Relaxed structures: Cs4TlBi3

In Cs4TlBi3, every Bi atom was replaced by As or Sb. Each began in the structure of Cs4TlBi3, and the atoms and the lattice relaxed within its symmetry.

Cs4TlBi3 (Pmm2), relaxed in PBEsol (VASP):
{"group": "Pmm2", "cell": {"a": 4.795, "b": 5.938, "c": 13.919}, "sites": [["Bi", "1b", 0, 0.5, 0.1952], ["Bi", "1c", 0.5, 0, 0.5648], ["Bi", "1d", 0.5, 0.5, 0.0627], ["Cs", "1a", 0, 0, 0.9996], ["Cs", "1b", 0, 0.5, 0.4796], ["Cs", "1c", 0.5, 0, 0.2682], ["Cs", "1d", 0.5, 0.5, 0.772], ["Tl", "1a", 0, 0, 0.7008]]}

Cs4TlAs3 (Pmm2), relaxed in PBEsol (VASP):
{"group": "Pmm2", "cell": {"a": 4.353, "b": 5.552, "c": 13.24}, "sites": [["As", "1b", 0, 0.5, 0.1813], ["As", "1c", 0.5, 0, 0.56], ["As", "1d", 0.5, 0.5, 0.0831], ["Cs", "1a", 0, 0, 0.0032], ["Cs", "1b", 0, 0.5, 0.4688], ["Cs", "1c", 0.5, 0, 0.2714], ["Cs", "1d", 0.5, 0.5, 0.787], ["Tl", "1a", 0, 0, 0.688]]}

Cs4TlSb3 (Pmm2), relaxed in PBEsol (VASP):
{"group": "Pmm2", "cell": {"a": 4.636, "b": 5.867, "c": 13.721}, "sites": [["Cs", "1a", 0, 0, 0.0002], ["Cs", "1b", 0, 0.5, 0.4769], ["Cs", "1c", 0.5, 0, 0.2695], ["Cs", "1d", 0.5, 0.5, 0.7747], ["Sb", "1b", 0, 0.5, 0.1919], ["Sb", "1c", 0.5, 0, 0.5641], ["Sb", "1d", 0.5, 0.5, 0.0668], ["Tl", "1a", 0, 0, 0.6986]]}

Cs4TlSb3 (Pmm2), held on the lattice of Cs4TlBi3, relaxed in r2SCAN (VASP):
{"group": "Pmm2", "cell": {"a": 4.854, "b": 6.071, "c": 14.151}, "sites": [["Cs", "1a", 0, 0, 0.0041], ["Cs", "1b", 0, 0.5, 0.4767], ["Cs", "1c", 0.5, 0, 0.2674], ["Cs", "1d", 0.5, 0.5, 0.7731], ["Sb", "1b", 0, 0.5, 0.1884], ["Sb", "1c", 0.5, 0, 0.5672], ["Sb", "1d", 0.5, 0.5, 0.0704], ["Tl", "1a", 0, 0, 0.6956]]}

Cs4TlSb3 (Pmm2), held on the lattice of Cs4TlBi3, relaxed in PBEsol (VASP):
{"group": "Pmm2", "cell": {"a": 4.795, "b": 5.939, "c": 13.918}, "sites": [["Cs", "1a", 0, 0, 0.0037], ["Cs", "1b", 0, 0.5, 0.4765], ["Cs", "1c", 0.5, 0, 0.2669], ["Cs", "1d", 0.5, 0.5, 0.7741], ["Sb", "1b", 0, 0.5, 0.1895], ["Sb", "1c", 0.5, 0, 0.5661], ["Sb", "1d", 0.5, 0.5, 0.07], ["Tl", "1a", 0, 0, 0.6959]]}
